Computed properties of Hf3ReS8 (P-6m2)

This crystal was built from Mo3ReS8 (P-6m2; itself made from MoS2 by substitution) by replacing Mo by Hf.

How was it computed?
We optimised the atoms and lattice with plane-wave PBE+D3(BJ) in GPAW, keeping the symmetry.

Computing times, on virtual CPUs of a shared server
Method | k-points | One run
PBE+D3(BJ) (GPAW) | 11×11×1 | 1.7 min on 4 CPUs
One run is the wall time to compute the 12-atom cell from scratch, at fixed geometry with those k-points, plus any analysis of its bands, orbitals and charges, which differs between methods.

The density of states is a broadened average over interpolated bands, and can be 20% or more from the value at the Fermi level itself. The orbitals' densities at the program's own Fermi level add up to more than the PBE+D3(BJ) density of states. Two such values in three are over 10% too low, and some by half. The formation energy's elemental references include the S8 molecule.

What does the calculation predict?
Formation energy (eV/atom): PBE+D3(BJ) gives −1.191
Volume per atom (Å³): PBE+D3(BJ) gives 20.36
Density of states within 0.4 eV of E_F (states/eV per atom): PBE+D3(BJ) gives 0.29

It has no band gap in PBE+D3(BJ), and the states at the Fermi level are mainly Re d and Hf d.

Where are the atoms?
{"space_group": "P-6m2 (No. 187)", "abc_angstrom": [3.436, 3.436, 23.896], "angles": [90, 90, 120], "sites": [["S", "2g", 0, 0, 0.0589], ["S", "2i", 0.6667, 0.3333, 0.1783], ["S", "2i", 0.6667, 0.3333, 0.3111], ["S", "2g", 0, 0, 0.4336], ["Hf", "2g", 0, 0, 0.2453], ["Hf", "1f", 0.6667, 0.3333, 0.5], ["Re", "1e", 0.6667, 0.3333, 0]]}